Magnetic moments of VB2O4F (P32)

The starting structure is that of BiB2O4F (P32), with Bi replaced by V.

VASP relaxed the atoms and the lattice in PBE+U, with PBE PAW potentials (B, O, F, V_pv), a 520 eV cutoff, Gaussian smearing of 0.05 eV, U = 3.25 eV on V d and 4×4×4 k-points along the computed cell's own vectors. r2SCAN was run once at that geometry, with no U, from the same starting spins. The spins are collinear and spin–orbit coupling is left out, so no moment has an orbital part. An atom's moment is the part within a sphere round it, so the atoms' moments needn't add up to the cell's. In a test, such moments on V to Ni lay typically 0.2 to 0.4 μB from measured ordered moments. In a test, a search of spin orders like the one below ended with antiparallel spins for three in four known antiferromagnets, and with parallel ones for seven in eight ferromagnets.

Computing times, on virtual CPUs of a shared server
Method | k-points | Work | Runs | Total CPU time
PBE+U (VASP) | 4×4×4 | 1 cell of 24 atoms, relaxed | 3 | 83 min
r2SCAN (VASP) | 4×4×4 | 1 cell of 24 atoms, fixed geometry | 1 | 46 min
A total includes any relaxation, mostly from another method's geometry, and further runs for band edges, spin states, other properties or references, whose cells and meshes can differ.

The PBE+U formation energy is against the pure elements, each relaxed by the same method but with no U on V. It includes the fitted corrections of Wang et al. (2021) that the Materials Project uses: −0.687 eV for each O, −0.462 eV for each F and −1.700 eV for each V. In a test on known compounds, such values lay typically 0.05 eV per atom from measured enthalpies, and over 0.18 in one case of ten. It doesn't show whether the crystal is stable against other compounds.

Net spin moment of the 24-atom cell: PBE+U gives 6.00 μB, r2SCAN gives 6.00 μB
Formation energy: PBE+U gives −2.745 eV/atom
Volume: PBE+U gives 8.69 Å³ per atom

In PBE+U the state given has parallel spins, and a gap at the computed k-points. Its spins started with sizes of 3 μB on V. The crystal was first relaxed from a start with parallel spins, and one other pattern of signs was then tried at that geometry. The first state is the one given. The other had antiparallel spins that don't cancel, with a net moment of 2.00 μB for this cell, and lay 3 meV per atom of V above it. So small a difference leaves the true order open. The relaxation kept the symmetry of the atoms and their starting spins. Any distortions of under 0.02 Å were then averaged out.

The crystal is trigonal (P32). Its 24-atom cell in extended XYZ format, in Å:
24
Lattice="6.1537 0 0 -3.0768 5.3292 0 0 0 6.3614" pbc="T T T"
B 3.736 1.5 4.767
B 1.115 4.82 0.09
B 2.508 1.344 0.526
B 0.54 1.953 2.21
B 2.987 2.486 2.646
B -1.655 3.885 4.331
O 1.08 1.209 0.996
O -1.436 2.59 4.974
O 3.504 1.32 3.336
O 3.258 2.375 1.215
O 1.552 2.79 2.853
O 4.567 0.331 5.237
O -2.198 4.783 5.32
O -0.115 5.278 0.733
O 2.165 4.841 1.079
O 3.584 3.79 3.117
O 2.468 1.634 5.456
O 0.033 1.034 3.199
F -0.491 2.811 1.662
F 0.888 3.498 5.903
F -0.397 4.35 3.783
V 0.375 1.359 5.209
V -2.087 4.325 0.968
V 1.712 4.974 3.089

Spin moments in μB, in the same order of atoms:
PBE+U: 0.00 0.01 0.00 0.01 0.00 0.01 −0.02 −0.01 −0.02 −0.02 −0.01 −0.02 −0.03 −0.01 −0.03 −0.02 −0.02 −0.03 0.00 0.00 0.00 1.95 1.95 1.95
r2SCAN: 0.00 0.01 0.00 0.01 0.00 0.01 −0.02 −0.01 −0.02 −0.02 −0.01 −0.02 −0.03 −0.01 −0.03 −0.02 −0.02 −0.03 0.00 0.00 0.00 1.92 1.92 1.92